Relaxed structures: PbMnZnF6

In PbMnZnF6, every Zn atom was replaced by Mg or Cd. Each began in the structure of PbMnZnF6, and the atoms and the lattice relaxed within its symmetry.

PbMnZnF6 (P312), spin-polarized, relaxed in PBEsol (VASP):
{"group": "P312", "cell": {"a": 5.456, "c": 5.182}, "sites": [["F", "6l", 0.3417, 0.0336, 0.284], ["Mn", "1b", 0, 0, 0.5], ["Pb", "1c", "1/3", "2/3", 0], ["Zn", "1f", "2/3", "1/3", 0.5]]}

PbMnZnF6 (P312), spin-polarized, relaxed in WC (GPAW):
{"group": "P312", "cell": {"a": 5.457, "c": 5.195}, "sites": [["F", "6l", 0.3438, 0.0337, 0.284], ["Mn", "1b", 0, 0, 0.5], ["Pb", "1c", "1/3", "2/3", 0], ["Zn", "1f", "2/3", "1/3", 0.5]]}

PbMnCdF6 (P312), spin-polarized, relaxed in WC (GPAW):
{"group": "P312", "cell": {"a": 5.703, "c": 5.134}, "sites": [["Cd", "1f", "2/3", "1/3", 0.5], ["F", "6l", 0.3185, 0.0109, 0.2779], ["Mn", "1b", 0, 0, 0.5], ["Pb", "1c", "1/3", "2/3", 0]]}

PbMnCdF6 (P312), held on the lattice of PbMnZnF6, spin-polarized, relaxed in PBEsol (VASP):
{"group": "P312", "cell": {"a": 5.456, "c": 5.182}, "sites": [["Cd", "1f", "2/3", "1/3", 0.5], ["F", "6l", 0.3148, 0.015, 0.2674], ["Mn", "1b", 0, 0, 0.5], ["Pb", "1c", "1/3", "2/3", 0]]}
